Relaxed structures: BeCl2

In BeCl2, one Cl atom in 20 was replaced by Se or Br. All runs used one cell of 30 atoms, in which the atoms and the lattice relaxed.

Se substituting for Cl in BeCl2 (Ibam), 1 in 20, spin-polarized, relaxed in r2SCAN+D3(BJ):
30
Lattice="2.6066 5.0005 -7.7738 -2.6062 4.8473 7.6788 7.8186 -4.9491 2.6227" pbc="T T T"
Cl 2.584 3.832 -3.701
Be 3.913 4.93 -2.618
Be 1.304 4.963 -2.602
Cl 5.194 3.827 -1.509
Cl 2.625 6.052 -1.532
Cl 5.232 -1.106 -1.064
Cl 2.631 1.123 -1.117
Cl 7.817 1.105 -1.068
Be 1.306 0.035 -0.038
Be 3.91 0.011 -0.007
Be 6.51 0.017 0.029
Cl 2.59 -1.084 1.064
Cl 0.011 1.134 1.068
Cl 5.198 1.114 1.104
Cl 7.82 -1.059 1.161
Se 0.004 6.092 1.247
Cl 7.815 3.871 1.373
Cl 5.181 6.02 1.439
Cl 2.643 3.733 1.48
Be 1.313 4.861 2.528
Be 6.517 4.937 2.506
Be 3.913 4.89 2.55
Cl -0.005 3.767 3.629
Cl 5.252 3.82 3.629
Cl 2.603 5.964 3.656
Cl 5.183 -1.23 4.095
Cl 2.611 1.013 4.057
Be 6.503 -0.088 5.14
Be 3.904 -0.088 5.166
Cl 5.202 1.023 6.25

Se substituting for Cl in BeCl2 (Ibam), 1 in 20, spin-polarized, relaxed in rVV10:
30
Lattice="2.6324 4.9533 -7.7004 -2.6304 4.7973 7.6042 7.8901 -4.8996 2.5978" pbc="T T T"
Cl 5.257 1.122 -3.967
Cl 2.606 3.776 -3.681
Be 1.319 4.919 -2.577
Be 3.953 4.881 -2.597
Cl 5.243 3.777 -1.477
Cl 2.653 6.012 -1.506
Cl 5.284 -1.116 -1.065
Cl 2.659 1.126 -1.125
Cl 7.887 1.109 -1.072
Be 1.318 0.036 -0.042
Be 3.945 0.007 -0.007
Be 6.567 0.02 0.032
Cl 2.611 -1.093 1.066
Cl 0.014 1.14 1.073
Cl 5.242 1.118 1.111
Cl 7.895 -1.054 1.182
Se 0.007 6.039 1.202
Cl 7.886 3.827 1.333
Cl 5.227 5.981 1.409
Cl 2.674 3.672 1.454
Be 1.324 4.809 2.5
Be 3.95 4.841 2.528
Be 6.578 4.894 2.479
Cl -0.006 3.713 3.611
Cl 5.306 3.769 3.611
Cl 5.225 -1.239 4.045
Cl 2.633 1.017 3.999
Be 3.94 -0.085 5.117
Be 6.566 -0.087 5.085
Cl 5.249 1.038 6.198

Br substituting for Cl in BeCl2 (Ibam), 1 in 20, relaxed in r2SCAN+D3(BJ):
30
Lattice="2.608 4.9039 -7.8122 -2.6085 4.8847 7.7999 7.8282 -4.898 2.6092" pbc="T T T"
Cl 2.608 3.802 -3.712
Be 1.298 4.886 -2.615
Be 3.9 4.892 -2.598
Cl 5.189 3.788 -1.49
Cl 2.591 5.985 -1.505
Cl 5.21 -1.101 -1.104
Cl 2.628 1.123 -1.098
Cl 7.823 1.096 -1.091
Be 1.314 0.03 -0.012
Be 3.919 0.007 -0.004
Be 6.523 -0.017 -0.007
Cl 2.606 -1.081 1.086
Cl 7.825 -1.139 1.063
Cl 0.012 1.126 1.088
Cl 5.23 1.082 1.103
Br 0.001 6.078 1.377
Cl 2.643 3.757 1.537
Cl 7.836 3.842 1.471
Cl 5.21 6.004 1.51
Be 1.336 4.869 2.611
Be 3.933 4.886 2.617
Be 6.535 4.918 2.591
Cl -0.003 3.797 3.688
Cl 5.255 3.805 3.702
Cl 2.625 5.969 3.719
Cl 5.186 -1.145 4.141
Cl 2.604 1.083 4.126
Be 3.892 -0.027 5.227
Be 6.49 -0.029 5.215
Cl 5.196 1.071 6.318

Br substituting for Cl in BeCl2 (Ibam), 1 in 20, relaxed in rVV10:
30
Lattice="2.6317 4.8542 -7.7438 -2.632 4.8345 7.7313 7.8988 -4.8479 2.5865" pbc="T T T"
Cl 5.281 1.089 -4.027
Cl 2.633 3.748 -3.696
Be 1.31 4.835 -2.592
Be 3.935 4.843 -2.575
Cl 5.236 3.735 -1.46
Cl 2.614 5.94 -1.475
Cl 2.655 1.131 -1.105
Cl 7.893 1.102 -1.095
Be 1.326 0.034 -0.014
Be 3.955 0.007 -0.003
Be 6.582 -0.019 -0.006
Cl 2.628 -1.085 1.091
Cl 7.897 -1.148 1.067
Cl 0.012 1.134 1.093
Cl 5.279 1.085 1.111
Br 0.002 6.033 1.344
Cl 7.907 3.795 1.436
Cl 2.668 3.699 1.511
Cl 5.255 5.962 1.48
Be 1.349 4.815 2.592
Be 3.969 4.836 2.595
Be 6.594 4.873 2.566
Cl -0.004 3.74 3.674
Cl 5.305 3.752 3.684
Cl 5.231 -1.153 4.09
Cl 2.627 1.088 4.073
Be 3.926 -0.027 5.181
Be 6.547 -0.032 5.171
Cl 5.243 1.078 6.276
Cl 2.624 3.727 6.621
